Pb2Si3Ge (P-6m2)

Pb2Si3Ge was modelled from SnGe2 (P-6m2; itself made from Ge by substitution) by replacing Sn by Pb, then replacing 75% of the Ge by Si in an ordered pattern.

How was it computed?
Structure relaxed by PBE in the program VASP. Relaxed separately: the machine-learned potential PET-OMat-S.

Computing times, on virtual CPUs of a shared server
Method | k-points | One run
PBE (VASP) | 9×9×2 | 4.1 min on 2 CPUs
PET-OMat-S | n/a | under 1 s on 1 CPU
One run is the wall time to compute the 12-atom cell from scratch, at fixed geometry with those k-points, plus any analysis of its bands, orbitals and charges, which differs between methods.

Where are the atoms?
The crystal is hexagonal (P-6m2). Its primitive cell in POSCAR format:
Pb2Si3Ge
1.0
-2.1244 3.6796 0
-2.1244 -3.6796 0
0 0 21.213
Si Ge Pb
6 2 4
Direct
0.6667 0.3333 0.1185
0.3333 0.6667 0.2677
0.6667 0.3333 0.4447
0.6667 0.3333 0.5553
0.3333 0.6667 0.7323
0.6667 0.3333 0.8815
0.6667 0.3333 0.234
0.6667 0.3333 0.766
0.3333 0.6667 0.9289
0.3333 0.6667 0.0711
0.3333 0.6667 0.3956
0.3333 0.6667 0.6044

What is known of its stability?
At 0 K, PET-OMat-S finds no imaginary vibration in a supercell of 48 atoms. In PBE it is unstable against its elements.

What does the calculation predict?
Formation energy (eV/atom): PBE gives 0.364, PET-OMat-S gives 0.354
Volume per atom (Å³): PBE gives 27.64, PET-OMat-S gives 27.79
Bulk modulus (GPa): PET-OMat-S gives 47

It has no band gap in PBE.